Relaxed structures: AlBN2

Hydrostatic pressure was applied to AlBN2. The atoms and the lattice relaxed at each pressure.

AlBN2 (P-6m2), unstable to distortion according to a learned potential, relaxed in rVV10:
{"group": "P-6m2", "cell": {"a": 2.879, "c": 7.034}, "sites": [["Al", "1b", 0, 0, 0.5], ["B", "1a", 0, 0, 0], ["N", "1d", "1/3", "2/3", 0.5], ["N", "1e", "2/3", "1/3", 0]]}

AlBN2 (P-6m2), at 2 GPa, relaxed in rVV10:
{"group": "P-6m2", "cell": {"a": 2.871, "c": 6.65}, "sites": [["Al", "1b", 0, 0, 0.5], ["B", "1a", 0, 0, 0], ["N", "1d", "1/3", "2/3", 0.5], ["N", "1e", "2/3", "1/3", 0]]}

AlBN2 (P-6m2), at 4 GPa, relaxed in rVV10:
{"group": "P-6m2", "cell": {"a": 2.864, "c": 6.404}, "sites": [["Al", "1b", 0, 0, 0.5], ["B", "1a", 0, 0, 0], ["N", "1d", "1/3", "2/3", 0.5], ["N", "1e", "2/3", "1/3", 0]]}

AlBN2 (P-6m2), at 6 GPa, relaxed in rVV10:
{"group": "P-6m2", "cell": {"a": 2.858, "c": 6.221}, "sites": [["Al", "1b", 0, 0, 0.5], ["B", "1a", 0, 0, 0], ["N", "1d", "1/3", "2/3", 0.5], ["N", "1e", "2/3", "1/3", 0]]}
